Relaxed structures: Nb3Mo3CoAl

One point defect at a time was put into Nb3Mo3CoAl: Co vacancy; Nb vacancy; N interstitial. The perfect cell has 32 atoms. Its lattice was held, and the atoms relaxed.

Nb3Mo3CoAl (R3), spin-polarized, relaxed in r2SCAN:
{"group": "R3", "cell": {"a": 7.098, "c": 8.697}, "sites": [["Al", "3a", 0, 0, 0.752], ["Co", "3a", 0, 0, 0.2505], ["Mo", "9b", 0.086, 0.417, 0.6668], ["Nb", "9b", 0.0819, 0.6707, 0.1657]]}

Nb3Mo3CoAl (R3), spin-polarized, relaxed in PBEsol:
{"group": "R3", "cell": {"a": 7.041, "c": 8.62}, "sites": [["Al", "3a", 0, 0, 0.752], ["Co", "3a", 0, 0, 0.2502], ["Mo", "9b", 0.0869, 0.4176, 0.6673], ["Nb", "9b", 0.0823, 0.6718, 0.1653]]}

A neutral Co vacancy in Nb3Mo3CoAl (R3), 32-atom cell, spin-polarized, relaxed in r2SCAN:
{"group": "R3", "cell": {"a": 14.195, "c": 8.697}, "sites": [["Al", "3a", 0, 0, 0.752], ["Al", "9b", 0.1666, 0.3341, 0.0843], ["Co", "9b", 0.1665, 0.3343, 0.5862], ["Mo", "9b", 0.0013, 0.3739, 0.9936], ["Mo", "9b", 0.0462, 0.8285, 0.3403], ["Mo", "9b", 0.129, 0.1282, 0.991], ["Mo", "9b", 0.1688, 0.7122, 0.3343], ["Nb", "9b", 0.0008, 0.6262, 0.4976], ["Nb", "9b", 0.0036, 0.1293, 0.5018], ["Nb", "9b", 0.0406, 0.21, 0.8315], ["Nb", "9b", 0.1765, 0.4731, 0.8387]]}

A neutral Co vacancy in Nb3Mo3CoAl (R3), 32-atom cell, spin-polarized, relaxed in PBEsol:
{"group": "R3", "cell": {"a": 14.082, "c": 8.62}, "sites": [["Al", "3a", 0, 0, 0.753], ["Al", "9b", 0.1666, 0.3342, 0.084], ["Co", "9b", 0.0014, 0.4997, 0.2522], ["Mo", "9b", 0.0007, 0.3726, 0.9923], ["Mo", "9b", 0.0472, 0.8281, 0.3424], ["Mo", "9b", 0.1292, 0.1282, 0.9904], ["Mo", "9b", 0.169, 0.7129, 0.3357], ["Nb", "9b", 0.0001, 0.624, 0.4942], ["Nb", "9b", 0.0035, 0.1282, 0.5018], ["Nb", "9b", 0.0393, 0.2102, 0.8317], ["Nb", "9b", 0.1785, 0.4762, 0.8407]]}

A neutral Nb vacancy in Nb3Mo3CoAl (R3), 32-atom cell, spin-polarized, relaxed in r2SCAN:
31
Lattice="0 0 8.6965 -7.0977 4.0979 -2.8988 -7.0977 -4.0979 2.8988" pbc="T T T"
Al -7.096 4.094 -0.742
Mo -5.32 -0.011 0.008
Mo -7.97 1.519 0.007
Co -3.551 2.04 0.713
Nb -9.777 -0.479 1.465
Nb -2.681 -0.493 1.493
Nb -6.194 2.555 1.471
Al -7.104 0.006 2.172
Mo -8.92 2.137 2.774
Mo -7.98 -2.561 2.919
Mo -11.539 0.534 2.906
Mo -4.467 0.528 2.884
Co -3.534 -2.022 3.629
Nb -6.196 -1.551 4.372
Nb -8.89 -0.035 4.371
Nb -6.23 1.588 4.356
Al -3.522 2.013 5.043
Al -10.635 2.053 5.051
Mo -8.896 -2.106 5.817
Mo -11.502 -0.529 5.792
Mo -4.414 -0.526 5.783
Mo -7.997 2.59 5.801
Co -7.089 0.015 6.517
Co -0.011 -0.006 6.499
Nb -2.588 0.484 7.218
Nb -6.226 -2.51 7.27
Nb -9.724 0.483 7.256
Nb -5.342 2.016 7.251
Mo -7.959 -1.465 8.706
Mo -12.421 -0.038 8.715
Nb -5.361 -2.095 10.166

A neutral Nb vacancy in Nb3Mo3CoAl (R3), 32-atom cell, spin-polarized, relaxed in PBEsol:
31
Lattice="0 0 8.6197 -7.0409 4.0651 -2.8732 -7.0409 -4.0651 2.8732" pbc="T T T"
Al -7.04 4.06 -0.731
Mo -5.277 -0.014 0.01
Mo -7.904 1.508 0.004
Co -3.553 2.008 0.697
Nb -9.703 -0.475 1.457
Nb -2.656 -0.494 1.512
Nb -6.162 2.551 1.482
Al -7.051 0.011 2.155
Mo -8.894 2.111 2.712
Mo -7.932 -2.532 2.907
Mo -11.443 0.544 2.879
Mo -4.431 0.502 2.87
Co -3.537 -2.001 3.554
Nb -6.144 -1.53 4.342
Nb -8.812 -0.018 4.334
Nb -6.177 1.589 4.319
Al -3.48 1.986 4.993
Mo -8.833 -2.087 5.742
Mo -11.379 -0.543 5.72
Mo -4.375 -0.524 5.729
Mo -7.935 2.577 5.744
Co -7.018 0.005 6.481
Nb -2.525 0.465 7.14
Nb -6.202 -2.516 7.218
Nb -9.638 0.484 7.191
Nb -5.291 1.997 7.195
Al -3.512 -2.027 7.881
Mo -7.899 -1.458 8.625
Mo -12.311 -0.026 8.628
Co -6.998 -4.041 9.355
Nb -5.328 -2.078 10.07

A neutral N interstitial in Nb3Mo3CoAl (R3), 32-atom cell, spin-polarized, relaxed in r2SCAN:
33
Lattice="0 0 8.6965 -7.0977 4.0979 -2.8988 -7.0977 -4.0979 2.8988" pbc="T T T"
Mo -12.44 0.04 0
Mo -7.973 1.578 -0.006
Co -3.48 1.764 0.592
Nb -5.365 -2.005 1.448
Nb -9.781 -0.45 1.393
Nb -6.113 2.594 1.377
Nb -2.667 -0.494 1.459
Al -7.126 0.056 2.123
Mo -11.599 0.712 2.795
Mo -7.975 -2.548 2.854
Mo -4.449 0.519 2.895
Mo -8.875 2.069 2.864
Co -3.562 -1.995 3.586
N -10.998 -0.708 4.026
Nb -6.25 -1.476 4.319
Nb -8.99 -0.006 4.321
Nb -1.787 0.01 4.328
Nb -6.244 1.626 4.292
Al -7.102 -4.057 5.027
Mo -4.438 -0.463 5.739
Mo -8.879 -2.055 5.802
Mo -7.99 2.622 5.765
Mo -11.611 -0.388 5.907
Co -7.134 0.06 6.47
Nb -6.28 -2.421 7.205
Nb -9.713 0.548 7.241
Nb -2.621 0.532 7.185
Nb -5.402 2.029 7.169
Al -10.662 -2.009 7.912
Al -3.566 -1.946 7.941
Mo -5.358 0.013 8.641
Mo -8.026 -1.471 8.684
Co -7.114 -4.042 9.377

A neutral N interstitial in Nb3Mo3CoAl (R3), 32-atom cell, spin-polarized, relaxed in PBEsol:
33
Lattice="0 0 8.6197 -7.0409 4.0651 -2.8732 -7.0409 -4.0651 2.8732" pbc="T T T"
Mo -12.347 0.046 -0.006
Mo -7.916 1.56 -0.003
Co -3.459 1.737 0.576
Nb -5.319 -1.986 1.442
Nb -9.7 -0.425 1.371
Nb -6.051 2.579 1.364
Nb -2.647 -0.49 1.454
Al -7.064 0.059 2.103
Mo -7.903 -2.524 2.815
Mo -11.509 0.702 2.753
Mo -8.803 2.054 2.839
Mo -4.409 0.524 2.87
Co -3.535 -1.973 3.544
N -10.926 -0.711 4.007
Nb -6.204 -1.451 4.294
Nb -8.93 -0.025 4.27
Nb -1.766 0.006 4.3
Nb -6.204 1.609 4.265
Al -7.049 -4.022 4.984
Mo -4.392 -0.468 5.676
Mo -7.925 2.602 5.715
Mo -8.824 -2.044 5.751
Mo -11.529 -0.378 5.884
Co -7.065 0.069 6.427
Nb -6.229 -2.409 7.15
Nb -2.593 0.537 7.116
Nb -5.356 2.018 7.11
Nb -9.606 0.536 7.163
Al -10.577 -1.994 7.849
Al -3.535 -1.938 7.864
Mo -5.326 0.012 8.548
Mo -7.953 -1.458 8.599
Co -7.062 -4.017 9.31
